Relaxed structures: LaCO

Films of LaCO with (010) faces were cut to different thicknesses. Each has the bulk's composition, and bare surfaces. Indices refer to the conventional cell of the ordered crystal (C2/m). The in-plane lattice was held at the bulk's, and all atoms relaxed.

LaCO (C2/m), relaxed in optB88-vdW (CP2K):
{"group": "C2/m", "cell": {"a": 7.134, "b": 3.999, "c": 7.321, "beta": 95.73}, "sites": [["C", "4i", 0.0447, 0, 0.9302], ["La", "4i", 0.1845, 0.5, 0.7106], ["O", "4i", 0.151, 0.5, 0.3774]]}

The (010) surface of LaCO (C2/m), 4.0 Å film, relaxed in PBEsol (Quantum ESPRESSO):
12
Lattice="7.266 0.0003 0 -0.6863 6.9871 0 0 0 14.9828" pbc="T T F"
C 0.28 3.391 6.495
C 6.3 3.597 6.495
O 2.725 1.041 6.573
O 3.855 5.946 6.573
La 5.005 1.226 6.75
La 1.575 5.762 6.75
La 1.918 2.268 8.233
La 4.661 4.719 8.233
O 4.198 2.452 8.41
O 2.382 4.535 8.41
C 6.643 0.103 8.488
C -0.063 6.884 8.488

The (010) surface of LaCO (C2/m), 4.0 Å film, relaxed in optB88-vdW (CP2K):
12
Lattice="7.3298 -0.0049 0 -0.6973 7.0915 0 0 0 14.9828" pbc="T T F"
O 2.742 1.063 6.54
C 0.274 3.45 6.496
C 6.358 3.636 6.496
O 3.89 6.023 6.54
La 5.056 1.239 6.745
La 1.576 5.848 6.745
La 1.925 2.302 8.238
La 4.707 4.785 8.238
O 4.239 2.478 8.442
O 2.394 4.609 8.442
C 6.707 0.091 8.487
C -0.074 6.996 8.487

The (010) surface of LaCO (C2/m), 5.9 Å film, relaxed in PBEsol (Quantum ESPRESSO):
18
Lattice="7.266 0.0003 0 -0.6863 6.9871 0 0 0 16.9655" pbc="T T F"
C 0.288 3.453 6.464
C 6.291 3.535 6.464
O 2.667 0.992 6.644
La 4.903 1.262 6.616
La 1.677 5.725 6.616
O 3.912 5.996 6.644
C 6.721 0.319 8.483
La 1.798 2.241 8.483
O 4.243 2.393 8.483
O 2.337 4.594 8.483
La 4.782 4.746 8.483
C -0.141 6.668 8.483
O 2.667 0.992 10.322
La 4.903 1.262 10.349
La 1.677 5.725 10.349
O 3.912 5.996 10.322
C 0.288 3.453 10.502
C 6.291 3.535 10.502

The (010) surface of LaCO (C2/m), 5.9 Å film, relaxed in optB88-vdW (CP2K):
18
Lattice="7.3298 -0.0049 0 -0.6973 7.0915 0 0 0 16.9655" pbc="T T F"
C 0.282 3.523 6.447
C 6.35 3.563 6.447
O 2.678 1.01 6.615
La 4.953 1.277 6.593
La 1.679 5.809 6.593
O 3.954 6.076 6.615
C 6.797 0.331 8.483
La 1.799 2.28 8.483
O 4.283 2.425 8.483
O 2.349 4.661 8.483
La 4.833 4.807 8.483
C -0.164 6.755 8.483
O 2.678 1.01 10.35
La 4.953 1.277 10.373
La 1.679 5.809 10.373
O 3.954 6.076 10.35
C 0.282 3.523 10.519
C 6.35 3.563 10.519

The (010) surface of LaCO (C2/m), 7.9 Å film, relaxed in PBEsol (Quantum ESPRESSO):
24
Lattice="7.266 0.0003 0 -0.6863 6.9871 0 0 0 18.9483" pbc="T T F"
C 0.286 3.425 6.463
C 6.294 3.562 6.463
O 2.697 1.007 6.632
O 3.882 5.981 6.632
La 4.941 1.266 6.662
La 1.638 5.722 6.662
C 6.712 0.301 8.435
La 1.862 2.237 8.392
La 4.718 4.75 8.392
C -0.133 6.686 8.435
O 4.279 2.407 8.509
O 2.3 4.58 8.509
O 2.644 1.086 10.439
O 3.936 5.901 10.439
C 0.211 3.192 10.513
C 6.369 3.795 10.513
La 5.061 1.257 10.557
La 1.518 5.731 10.557
La 1.982 2.228 12.287
O 4.225 2.487 12.317
O 2.354 4.5 12.317
La 4.598 4.759 12.287
C 6.637 0.068 12.486
C -0.057 6.919 12.486

The (010) surface of LaCO (C2/m), 7.9 Å film, relaxed in optB88-vdW (CP2K):
24
Lattice="7.3298 -0.0049 0 -0.6973 7.0915 0 0 0 18.9483" pbc="T T F"
C 0.28 3.49 6.438
C 6.352 3.596 6.438
O 2.704 1.023 6.59
La 4.991 1.283 6.634
La 1.641 5.804 6.634
O 3.929 6.064 6.59
C 6.791 0.32 8.428
La 1.862 2.274 8.378
La 4.77 4.813 8.378
C -0.159 6.766 8.428
O 4.318 2.443 8.506
O 2.314 4.644 8.506
O 2.663 1.098 10.443
O 3.969 5.989 10.443
C 0.19 3.221 10.52
C 6.443 3.866 10.52
La 5.119 1.267 10.57
La 1.513 5.82 10.57
La 1.99 2.258 12.314
La 4.642 4.829 12.314
O 4.278 2.518 12.358
O 2.355 4.569 12.358
C 6.701 0.051 12.51
C -0.068 7.036 12.51
